Relaxed structures: Nb3NiSe6

In Nb3NiSe6, one Ni atom in 4 was replaced by Co or Ga. All runs used one cell of 40 atoms, in which the atoms and the lattice relaxed.

Nb3NiSe6 (P6322), spin-polarized, not the ground state, relaxed in r2SCAN:
{"group": "P6_322", "cell": {"a": 6.047, "c": 12.579}, "sites": [["Nb", "2a", 0, 0, 0], ["Nb", "4f", "1/3", "2/3", 0.0007], ["Ni", "2d", "1/3", "2/3", 0.75], ["Se", "12i", 0.0024, 0.3332, 0.3682]]}

Co substituting for Ni in Nb3NiSe6 (P6322), 1 in 4, spin-polarized, not the ground state, relaxed in r2SCAN:
{"group": "P312", "cell": {"a": 6.05, "c": 25.174}, "sites": [["Co", "1c", "1/3", "2/3", 0], ["Nb", "2g", 0, 0, 0.1251], ["Nb", "2g", 0, 0, 0.3751], ["Nb", "2h", "1/3", "2/3", 0.1249], ["Nb", "2h", "1/3", "2/3", 0.3747], ["Nb", "2i", "2/3", "1/3", 0.1248], ["Nb", "2i", "2/3", "1/3", 0.3755], ["Ni", "1d", "1/3", "2/3", 0.5], ["Ni", "2i", "2/3", "1/3", 0.2502], ["Se", "6l", 0.0022, 0.3332, 0.3093], ["Se", "6l", 0.0025, 0.3334, 0.8091], ["Se", "6l", 0.3332, 0.0023, 0.4409], ["Se", "6l", 0.3332, 0.0032, 0.9406]]}

Co substituting for Ni in Nb3NiSe6 (P6322), 1 in 4, spin-polarized, not the ground state, relaxed in PBEsol:
{"group": "P312", "cell": {"a": 5.951, "c": 24.339}, "sites": [["Co", "1c", "1/3", "2/3", 0], ["Nb", "2g", 0, 0, 0.1228], ["Nb", "2g", 0, 0, 0.3747], ["Nb", "2h", "1/3", "2/3", 0.1233], ["Nb", "2h", "1/3", "2/3", 0.3751], ["Nb", "2i", "2/3", "1/3", 0.1233], ["Nb", "2i", "2/3", "1/3", 0.3741], ["Ni", "1d", "1/3", "2/3", 0.5], ["Ni", "2i", "2/3", "1/3", 0.2492], ["Se", "6l", 0.0055, 0.3328, 0.8083], ["Se", "6l", 0.0069, 0.334, 0.3062], ["Se", "6l", 0.3341, 0.003, 0.9451], ["Se", "6l", 0.3342, 0.0068, 0.443]]}

Ga substituting for Ni in Nb3NiSe6 (P6322), 1 in 4, spin-polarized, not the ground state, relaxed in r2SCAN:
{"group": "P312", "cell": {"a": 6.046, "c": 26.385}, "sites": [["Ga", "1c", "1/3", "2/3", 0], ["Nb", "2g", 0, 0, 0.1426], ["Nb", "2g", 0, 0, 0.3807], ["Nb", "2h", "1/3", "2/3", 0.1431], ["Nb", "2h", "1/3", "2/3", 0.3803], ["Nb", "2i", "2/3", "1/3", 0.1422], ["Nb", "2i", "2/3", "1/3", 0.381], ["Ni", "1d", "1/3", "2/3", 0.5], ["Ni", "2i", "2/3", "1/3", 0.2615], ["Se", "6l", 0.0005, 0.3338, 0.9203], ["Se", "6l", 0.002, 0.3329, 0.7947], ["Se", "6l", 0.0024, 0.3332, 0.3179], ["Se", "6l", 0.3332, 0.0023, 0.4436]]}

Ga substituting for Ni in Nb3NiSe6 (P6322), 1 in 4, spin-polarized, not the ground state, relaxed in PBEsol:
{"group": "P312", "cell": {"a": 5.956, "c": 25.702}, "sites": [["Ga", "1c", "1/3", "2/3", 0], ["Nb", "2g", 0, 0, 0.1448], ["Nb", "2g", 0, 0, 0.3813], ["Nb", "2h", "1/3", "2/3", 0.1451], ["Nb", "2h", "1/3", "2/3", 0.3817], ["Nb", "2i", "2/3", "1/3", 0.1451], ["Nb", "2i", "2/3", "1/3", 0.3809], ["Ni", "1d", "1/3", "2/3", 0.5], ["Ni", "2i", "2/3", "1/3", 0.263], ["Se", "6l", 0.0052, 0.3329, 0.7911], ["Se", "6l", 0.0069, 0.3342, 0.3166], ["Se", "6l", 0.334, 0.0067, 0.446], ["Se", "6l", 0.3342, 0.0011, 0.9203]]}
